Cr2TiNbN4 (Cm)

The starting structure is that of TiN (Fm-3m), with 1/2 of the Ti replaced by Cr and 1/4 of the Ti replaced by Nb in one ordered arrangement.

Method
Structure relaxed by PBEsol in our DFT code. Relaxed separately: the machine-learned potential PET-OMat-S.

Computing times, on virtual CPUs of a shared Intel Xeon server
Method | k-points | One run
PBEsol (our DFT code) | 11×7×11 | 87 s on 16 CPUs
r2SCAN (our DFT code) | 11×7×11 | 94 s on 12 CPUs
mBEEF (VASP) | 11×7×11 | not given
PET-OMat-S | n/a | under 1 s on 1 CPU
PBEsol+DMFT (w2dynamics) | 14×14×4 | not given
One run is the wall time to compute the 16-atom cell from scratch, at fixed geometry with those k-points, plus any analysis of its bands, orbitals and charges, which differs between methods. DMFT's k-points and times are for primitive cells, which can have fewer atoms, and one run covers its bands and all the iterations of its loop.

The relaxed crystal lies within 0.1 Å of the higher symmetry R3m. In a test of crystals so near a higher symmetry, about one in twenty had stopped over 1 meV per atom short of its minimum. The density of states is a broadened average over interpolated bands, and can be 20% or more from the value at the Fermi level itself. Bulk Cr2TiNbN4 was computed with one antiparallel order, which can lower its symmetry. At its relaxed geometry under PBEsol, the parallel order ends about 130 meV per magnetic atom higher, and no other order was tried. A review of the runs doubts the formation energy from PBEsol (our DFT code) and mBEEF (VASP), as the cell's symmetry or starting geometry may have kept it from a lower structure.

Properties
Property | Method and value
Formation energy (eV/atom) | PBEsol gives −1.034, PET-OMat-S gives −0.901
Volume per atom (Å³) | PBEsol gives 9.19, PET-OMat-S gives 9.57
Bulk modulus (GPa) | PET-OMat-S gives 229
Density of states within 0.4 eV of E_F (states/eV per atom) | PBEsol gives 0.43

It has no band gap in PBEsol, and the states at the Fermi level are mainly Cr d and Nb d. r2SCAN in our DFT code disagrees on the density of states within 0.4 eV of E_F, giving 0.25 states/eV per atom. mBEEF in the program VASP disagrees on the density of states within 0.4 eV of E_F, giving 0.30 states/eV per atom. The hybrid HISS in our DFT code has no result, as its relaxation didn't settle in 14 steps. The hybrid HSE06 in our DFT code has no result, as its relaxation didn't settle in 14 steps. Dynamical mean-field theory (PBEsol+DMFT in w2dynamics; U = 5.7 eV and J = 0.7 eV on Cr d; U = 3.1 eV and J = 0.48 eV on Nb d; U = 4.6 eV and J = 0.57 eV on Ti d; a static U of 6 eV on N p) describes the paramagnet at 600 K. Such results depend on U and J, and some true Mott insulators stay metals. The paramagnet is a bad metal, in which d electrons of Cr scatter too strongly to form quasiparticles, so it has no mass enhancement. It has unscreened d moments of up to 2.6 μB.

Stability
At 0 K, PET-OMat-S finds no imaginary vibration in a supercell of 64 atoms.

Structure
data_Cr2TiNbN4
_symmetry_space_group_name_H-M 'Cm'
_symmetry_Int_Tables_number 8
_cell_length_a 19.368
_cell_length_b 2.98
_cell_length_c 5.117
_cell_angle_alpha 90
_cell_angle_beta 95.27
_cell_angle_gamma 90
loop_
_atom_site_label
_atom_site_fract_x
_atom_site_fract_y
_atom_site_fract_z
N1 0.0538 0 0.6839
N2 0.1942 0 0.0639
N3 0.8174 0 0.939
N4 0.9358 0 0.3121
Ti1 0.7531 0 0.254
Cr1 0.9946 0 0.0052
Cr2 0.3758 0 0.1196
Nb1 0.6254 0 0.8729
N5 0.5537 0 0.1839
N6 0.6941 0 0.564
N7 0.3174 0 0.4389
N8 0.4357 0 0.812
Ti2 0.2532 0 0.7543
Cr3 0.4947 0 0.5056
Cr4 0.8757 0 0.6194
Nb2 0.1254 0 0.3715